Relaxed structures: Ti2VWMn4

In Ti2VWMn4, every Ti atom was replaced by Cr, Zr or Hf. Each began in the structure of Ti2VWMn4, and the atoms and the lattice relaxed within its symmetry.

Hf2VWMn4 (R-3m), held on the lattice of Ti2VWMn4, relaxed in PBEsol (Quantum ESPRESSO):
{"group": "R-3m", "cell": {"a": 4.126, "c": 20.19}, "sites": [["Hf", "6c", 0, 0, 0.2481], ["Mn", "6c", 0, 0, 0.1253], ["Mn", "6c", 0, 0, 0.3754], ["V", "3b", 0, 0, 0.5], ["W", "3a", 0, 0, 0]]}
